Relaxed structures: In3AlN4

In In3AlN4, every Al atom was replaced by B or Ga. Each began in the structure of In3AlN4, and the atoms and the lattice relaxed within its symmetry.

In3AlN4 (R-3m), relaxed in r2SCAN (VASP):
{"group": "R-3m", "cell": {"a": 3.188, "c": 31.525}, "sites": [["Al", "3b", 0, 0, 0.5], ["In", "3a", 0, 0, 0], ["In", "6c", 0, 0, 0.2464], ["N", "6c", 0, 0, 0.1319], ["N", "6c", 0, 0, 0.3768]]}

In3AlN4 (R-3m), relaxed in LAK (VASP):
{"group": "R-3m", "cell": {"a": 3.209, "c": 31.751}, "sites": [["Al", "3b", 0, 0, 0.5], ["In", "3a", 0, 0, 0], ["In", "6c", 0, 0, 0.2464], ["N", "6c", 0, 0, 0.132], ["N", "6c", 0, 0, 0.3768]]}

In3AlN4 (R-3m), relaxed in rev-vdW-DF2 (CP2K):
{"group": "R-3m", "cell": {"a": 3.219, "c": 31.881}, "sites": [["Al", "3b", 0, 0, 0.5], ["In", "3a", 0, 0, 0], ["In", "6c", 0, 0, 0.2463], ["N", "6c", 0, 0, 0.1323], ["N", "6c", 0, 0, 0.3769]]}

In3BN4 (R-3m), unstable to distortion according to a learned potential, relaxed in PBEsol (VASP):
{"group": "R-3m", "cell": {"a": 3.111, "c": 30.857}, "sites": [["B", "3b", 0, 0, 0.5], ["In", "3a", 0, 0, 0], ["In", "6c", 0, 0, 0.2435], ["N", "6c", 0, 0, 0.1369], ["N", "6c", 0, 0, 0.3781]]}

In3BN4 (R-3m), unstable to distortion according to a learned potential, relaxed in LAK (VASP):
{"group": "R-3m", "cell": {"a": 3.155, "c": 31.078}, "sites": [["B", "3b", 0, 0, 0.5], ["In", "3a", 0, 0, 0], ["In", "6c", 0, 0, 0.2435], ["N", "6c", 0, 0, 0.1361], ["N", "6c", 0, 0, 0.3782]]}

In3BN4 (R-3m), unstable to distortion according to a learned potential, relaxed in rev-vdW-DF2 (CP2K):
{"group": "R-3m", "cell": {"a": 3.156, "c": 31.25}, "sites": [["B", "3b", 0, 0, 0.5], ["In", "3a", 0, 0, 0], ["In", "6c", 0, 0, 0.2435], ["N", "6c", 0, 0, 0.137], ["N", "6c", 0, 0, 0.3781]]}

In3GaN4 (R-3m), relaxed in LAK (VASP):
{"group": "R-3m", "cell": {"a": 3.247, "c": 31.88}, "sites": [["Ga", "3b", 0, 0, 0.5], ["In", "3a", 0, 0, 0], ["In", "6c", 0, 0, 0.2473], ["N", "6c", 0, 0, 0.13], ["N", "6c", 0, 0, 0.3764]]}

In3GaN4 (R-3m), relaxed in rev-vdW-DF2 (CP2K):
{"group": "R-3m", "cell": {"a": 3.259, "c": 32.009}, "sites": [["Ga", "3b", 0, 0, 0.5], ["In", "3a", 0, 0, 0], ["In", "6c", 0, 0, 0.2473], ["N", "6c", 0, 0, 0.1301], ["N", "6c", 0, 0, 0.3763]]}
